Computed properties of Rb2CdF4 (I4/mmm)

The starting structure is a calculated one, made by putting other elements into a structure from the Materials Project or the Crystallography Open Database and relaxing it with the learned potential PET-OMat.

How was it computed?
We optimised the atoms and lattice with plane-wave HSE06 in our DFT code, keeping the symmetry. We then ran LDA+SOC (GPAW) on the result. For comparison we relaxed it with r2SCAN (our DFT code) and the machine-learned potential PET-MAD-S 1.6.

Computing times, on virtual CPUs of a shared AMD EPYC server
Method | k-points | One run
HSE06 (our DFT code) | 6×6×6 | 34 s on 4 CPUs
HSE06 (VASP) | 4×4×4 | not given
r2SCAN (our DFT code) | 6×6×6 | 30 s on 1 CPU
LDA+SOC (GPAW) | 6×6×6 | not given
TASK (VASP) | 6×6×6 | not given
r2SCAN+rVV10 (our DFT code) | 6×6×6 | 19 s on 1 CPU
sX-LDA (VASP) | 4×4×4 | not given
PET-MAD-S 1.6 | n/a | under 1 s on 1 CPU
One run is the wall time to compute the 7-atom cell from scratch, at fixed geometry with those k-points, plus any analysis of its bands, orbitals and charges, which differs between methods. Semilocal runs correct the energies, forces and stresses of HSE06 (VASP) and sX-LDA (VASP) for a coarse k-mesh, and a single run's time leaves them out.

Where are the atoms?
Tetragonal, I4/mmm (No. 139), with a = 4.447 Å, c = 13.998 Å
F 4c (0, 1/2, 0), 4e (0, 0, 0.1584)
Rb 4e (0, 0, 0.3543)
Cd 2a (0, 0, 0)

Cd has 6 F at 2.22 Å.

What does the calculation predict?
Property | Method and value
Band gap (eV) | HSE06 gives 5.86, r2SCAN gives 4.62, LDA+SOC gives 3.51
Formation energy (eV/atom) | HSE06 gives −2.615, r2SCAN gives −2.765, PET-MAD-S 1.6 gives −2.787
Volume per atom (Å³) | HSE06 gives 19.77, r2SCAN gives 19.31, PET-MAD-S 1.6 gives 19.23
Bulk modulus (GPa) | PET-MAD-S 1.6 gives 44
Harmonic-mean electron mass (m_e) | r2SCAN gives 0.513, LDA+SOC gives 0.497
Harmonic-mean hole mass (m_e) | r2SCAN gives 1.01, LDA+SOC gives 0.98
Shear modulus (GPa) | PET-MAD-S 1.6 gives 18

In HSE06 the gap is indirect; the valence edge is mainly F p and Cd d; the conduction edge is mainly Cd s and F s.

What is known of its stability?
At 0 K, PBEsol in our DFT code finds no imaginary vibration at the zone centre, though PET-MAD-S 1.6 finds it unstable, with imaginary vibration in a supercell of 28 atoms (down to 29i cm⁻¹).